Relaxed structures: SrCuO2

Hydrostatic pressure was applied to SrCuO2. The atoms and the lattice relaxed at each pressure.

SrCuO2 (Cmcm), relaxed in optB88-vdW (CP2K):
{"group": "Cmcm", "cell": {"a": 3.62, "b": 16.32, "c": 4.0}, "sites": [["Cu", "4c", 0, 0.4383, 0.75], ["O", "4c", 0, 0.3204, 0.75], ["O", "4c", 0, 0.4442, 0.25], ["Sr", "4c", 0, 0.1675, 0.75]]}

SrCuO2 (Cmcm), at 2.5 GPa, relaxed in r2SCAN (our DFT code):
{"group": "Cmcm", "cell": {"a": 3.536, "b": 16.077, "c": 3.906}, "sites": [["Cu", "4c", 0, 0.4387, 0.75], ["O", "4c", 0, 0.3212, 0.75], ["O", "4c", 0, 0.4444, 0.25], ["Sr", "4c", 0, 0.1678, 0.75]]}

SrCuO2 (Cmcm), at 2.5 GPa, relaxed in PBEsol (our DFT code):
{"group": "Cmcm", "cell": {"a": 3.514, "b": 15.965, "c": 3.892}, "sites": [["Cu", "4c", 0, 0.4383, 0.75], ["O", "4c", 0, 0.3205, 0.75], ["O", "4c", 0, 0.4443, 0.25], ["Sr", "4c", 0, 0.1679, 0.75]]}

SrCuO2 (Cmcm), at 2.5 GPa, relaxed in r2SCAN+SOC (our DFT code):
{"group": "Cmcm", "cell": {"a": 3.536, "b": 16.083, "c": 3.906}, "sites": [["Cu", "4c", 0, 0.4385, 0.75], ["O", "4c", 0, 0.3211, 0.75], ["O", "4c", 0, 0.4446, 0.25], ["Sr", "4c", 0, 0.1678, 0.75]]}

SrCuO2 (Cmcm), at 2.5 GPa, relaxed in HSE06 (our DFT code):
{"group": "Cmcm", "cell": {"a": 3.542, "b": 16.095, "c": 3.913}, "sites": [["Cu", "4c", 0, 0.4374, 0.75], ["O", "4c", 0, 0.3205, 0.75], ["O", "4c", 0, 0.4457, 0.25], ["Sr", "4c", 0, 0.1679, 0.75]]}

SrCuO2 (Cmcm), at 2.5 GPa, relaxed in optB88-vdW (CP2K):
{"group": "Cmcm", "cell": {"a": 3.554, "b": 16.281, "c": 3.971}, "sites": [["Cu", "4c", 0, 0.4383, 0.75], ["O", "4c", 0, 0.3203, 0.75], ["O", "4c", 0, 0.4442, 0.25], ["Sr", "4c", 0, 0.1679, 0.75]]}

SrCuO2 (Cmcm), at 5 GPa, relaxed in r2SCAN (our DFT code):
{"group": "Cmcm", "cell": {"a": 3.482, "b": 16.034, "c": 3.885}, "sites": [["Cu", "4c", 0, 0.4387, 0.75], ["O", "4c", 0, 0.321, 0.75], ["O", "4c", 0, 0.4445, 0.25], ["Sr", "4c", 0, 0.1682, 0.75]]}

SrCuO2 (Cmcm), at 5 GPa, relaxed in PBEsol (our DFT code):
{"group": "Cmcm", "cell": {"a": 3.458, "b": 15.926, "c": 3.871}, "sites": [["Cu", "4c", 0, 0.4382, 0.75], ["O", "4c", 0, 0.3204, 0.75], ["O", "4c", 0, 0.4444, 0.25], ["Sr", "4c", 0, 0.1682, 0.75]]}

SrCuO2 (Cmcm), at 5 GPa, relaxed in r2SCAN+SOC (our DFT code):
{"group": "Cmcm", "cell": {"a": 3.481, "b": 16.039, "c": 3.885}, "sites": [["Cu", "4c", 0, 0.4385, 0.75], ["O", "4c", 0, 0.3209, 0.75], ["O", "4c", 0, 0.4446, 0.25], ["Sr", "4c", 0, 0.1682, 0.75]]}

SrCuO2 (Cmcm), at 5 GPa, relaxed in HSE06 (our DFT code):
{"group": "Cmcm", "cell": {"a": 3.486, "b": 16.05, "c": 3.89}, "sites": [["Cu", "4c", 0, 0.4374, 0.75], ["O", "4c", 0, 0.3203, 0.75], ["O", "4c", 0, 0.4457, 0.25], ["Sr", "4c", 0, 0.1682, 0.75]]}

SrCuO2 (Cmcm), at 5 GPa, relaxed in optB88-vdW (CP2K):
{"group": "Cmcm", "cell": {"a": 3.497, "b": 16.233, "c": 3.947}, "sites": [["Cu", "4c", 0, 0.4383, 0.75], ["O", "4c", 0, 0.3201, 0.75], ["O", "4c", 0, 0.4442, 0.25], ["Sr", "4c", 0, 0.1683, 0.75]]}

SrCuO2 (Cmcm), at 7.5 GPa, relaxed in r2SCAN (our DFT code):
{"group": "Cmcm", "cell": {"a": 3.432, "b": 15.992, "c": 3.867}, "sites": [["Cu", "4c", 0, 0.4386, 0.75], ["O", "4c", 0, 0.3209, 0.75], ["O", "4c", 0, 0.4445, 0.25], ["Sr", "4c", 0, 0.1685, 0.75]]}

SrCuO2 (Cmcm), at 7.5 GPa, relaxed in PBEsol (our DFT code):
{"group": "Cmcm", "cell": {"a": 3.406, "b": 15.888, "c": 3.852}, "sites": [["Cu", "4c", 0, 0.4382, 0.75], ["O", "4c", 0, 0.3202, 0.75], ["O", "4c", 0, 0.4444, 0.25], ["Sr", "4c", 0, 0.1685, 0.75]]}

SrCuO2 (Cmcm), at 7.5 GPa, relaxed in r2SCAN+SOC (our DFT code):
{"group": "Cmcm", "cell": {"a": 3.431, "b": 15.997, "c": 3.867}, "sites": [["Cu", "4c", 0, 0.4385, 0.75], ["O", "4c", 0, 0.3208, 0.75], ["O", "4c", 0, 0.4447, 0.25], ["Sr", "4c", 0, 0.1685, 0.75]]}

SrCuO2 (Cmcm), at 7.5 GPa, relaxed in HSE06 (our DFT code):
{"group": "Cmcm", "cell": {"a": 3.436, "b": 16.006, "c": 3.871}, "sites": [["Cu", "4c", 0, 0.4374, 0.75], ["O", "4c", 0, 0.3202, 0.75], ["O", "4c", 0, 0.4457, 0.25], ["Sr", "4c", 0, 0.1685, 0.75]]}

SrCuO2 (Cmcm), at 7.5 GPa, relaxed in optB88-vdW (CP2K):
{"group": "Cmcm", "cell": {"a": 3.444, "b": 16.192, "c": 3.926}, "sites": [["Cu", "4c", 0, 0.4383, 0.75], ["O", "4c", 0, 0.32, 0.75], ["O", "4c", 0, 0.4443, 0.25], ["Sr", "4c", 0, 0.1687, 0.75]]}
